Relaxed structures: MnGe

In MnGe, the spins of the Mn atoms were started parallel, alternating in sign from one plane of Mn to the next, or absent. The atoms, the lattice and the sizes of the moments relaxed in each state.

MnGe (P6/mmm), spins ferromagnetic, relaxed in r2SCAN (our DFT code):
{"group": "P6/mmm", "cell": {"a": 5.074, "c": 4.089}, "sites": [["Ge", "1a", 0, 0, 0], ["Ge", "2d", "1/3", "2/3", 0.5], ["Mn", "3f", 0, 0.5, 0]]}

MnGe (P6/mmm), spins ferromagnetic, relaxed in PBEsol (our DFT code):
{"group": "P6/mmm", "cell": {"a": 5.012, "c": 3.994}, "sites": [["Ge", "1a", 0, 0, 0], ["Ge", "2d", "1/3", "2/3", 0.5], ["Mn", "3f", 0, 0.5, 0]]}

MnGe (P6/mmm), spins ferromagnetic, relaxed in r2SCAN+rVV10 (our DFT code):
{"group": "P6/mmm", "cell": {"a": 5.059, "c": 4.071}, "sites": [["Ge", "1a", 0, 0, 0], ["Ge", "2d", "1/3", "2/3", 0.5], ["Mn", "3f", 0, 0.5, 0]]}

MnGe (P6/mmm), spins ferromagnetic, relaxed in HSE06 (our DFT code) (doubtful):
{"group": "P6/mmm", "cell": {"a": 5.48, "c": 4.301}, "sites": [["Ge", "1a", 0, 0, 0], ["Ge", "2d", "1/3", "2/3", 0.5], ["Mn", "3f", 0, 0.5, 0]]}

MnGe (P6/mmm), spins ferromagnetic, relaxed in HSE12s (our DFT code) (doubtful):
{"group": "P6/mmm", "cell": {"a": 5.579, "c": 4.372}, "sites": [["Ge", "1a", 0, 0, 0], ["Ge", "2d", "1/3", "2/3", 0.5], ["Mn", "3f", 0, 0.5, 0]]}

MnGe (P6/mmm), spins ferromagnetic, relaxed in LDA (CP2K):
{"group": "P6/mmm", "cell": {"a": 4.969, "c": 3.954}, "sites": [["Ge", "1a", 0, 0, 0], ["Ge", "2d", "1/3", "2/3", 0.5], ["Mn", "3f", 0, 0.5, 0]]}

MnGe (P6/mmm), spins alternating (0001) planes, relaxed in r2SCAN (our DFT code):
{"group": "P6/mmm", "cell": {"a": 5.074, "c": 4.079}, "sites": [["Ge", "1a", 0, 0, 0], ["Ge", "2d", "1/3", "2/3", 0.5], ["Mn", "3f", 0, 0.5, 0]]}

MnGe (P6/mmm), spins alternating (0001) planes, relaxed in PBEsol (our DFT code):
{"group": "P6/mmm", "cell": {"a": 5.004, "c": 3.995}, "sites": [["Ge", "1a", 0, 0, 0], ["Ge", "2d", "1/3", "2/3", 0.5], ["Mn", "3f", 0, 0.5, 0]]}

MnGe (P6/mmm), spins alternating (0001) planes, relaxed in r2SCAN+rVV10 (our DFT code):
{"group": "P6/mmm", "cell": {"a": 5.059, "c": 4.062}, "sites": [["Ge", "1a", 0, 0, 0], ["Ge", "2d", "1/3", "2/3", 0.5], ["Mn", "3f", 0, 0.5, 0]]}

MnGe (P6/mmm), spins alternating (0001) planes, relaxed in HSE06 (our DFT code):
{"group": "P6/mmm", "cell": {"a": 5.423, "c": 4.112}, "sites": [["Ge", "1a", 0, 0, 0], ["Ge", "2d", "1/3", "2/3", 0.5], ["Mn", "3f", 0, 0.5, 0]]}

MnGe (P6/mmm), spins alternating (0001) planes, relaxed in HSE12s (our DFT code):
{"group": "P6/mmm", "cell": {"a": 5.525, "c": 4.533}, "sites": [["Ge", "1a", 0, 0, 0], ["Ge", "2d", "1/3", "2/3", 0.5], ["Mn", "3f", 0, 0.5, 0]]}

MnGe (P6/mmm), no spin, relaxed in r2SCAN (our DFT code):
{"group": "P6/mmm", "cell": {"a": 4.917, "c": 4.043}, "sites": [["Ge", "1a", 0, 0, 0], ["Ge", "2d", "1/3", "2/3", 0.5], ["Mn", "3f", 0, 0.5, 0]]}

MnGe (P6/mmm), no spin, relaxed in PBEsol (our DFT code):
{"group": "P6/mmm", "cell": {"a": 4.903, "c": 4.024}, "sites": [["Ge", "1a", 0, 0, 0], ["Ge", "2d", "1/3", "2/3", 0.5], ["Mn", "3f", 0, 0.5, 0]]}

MnGe (P6/mmm), no spin, relaxed in r2SCAN+rVV10 (our DFT code):
{"group": "P6/mmm", "cell": {"a": 4.906, "c": 4.03}, "sites": [["Ge", "1a", 0, 0, 0], ["Ge", "2d", "1/3", "2/3", 0.5], ["Mn", "3f", 0, 0.5, 0]]}

MnGe (P6/mmm), no spin, relaxed in HSE06 (our DFT code):
{"group": "P6/mmm", "cell": {"a": 4.877, "c": 4.107}, "sites": [["Ge", "1a", 0, 0, 0], ["Ge", "2d", "1/3", "2/3", 0.5], ["Mn", "3f", 0, 0.5, 0]]}

MnGe (P6/mmm), no spin, relaxed in HSE12s (our DFT code):
{"group": "P6/mmm", "cell": {"a": 4.898, "c": 4.208}, "sites": [["Ge", "1a", 0, 0, 0], ["Ge", "2d", "1/3", "2/3", 0.5], ["Mn", "3f", 0, 0.5, 0]]}

MnGe (P6/mmm), no spin, relaxed in LDA (CP2K):
{"group": "P6/mmm", "cell": {"a": 4.858, "c": 3.98}, "sites": [["Ge", "1a", 0, 0, 0], ["Ge", "2d", "1/3", "2/3", 0.5], ["Mn", "3f", 0, 0.5, 0]]}
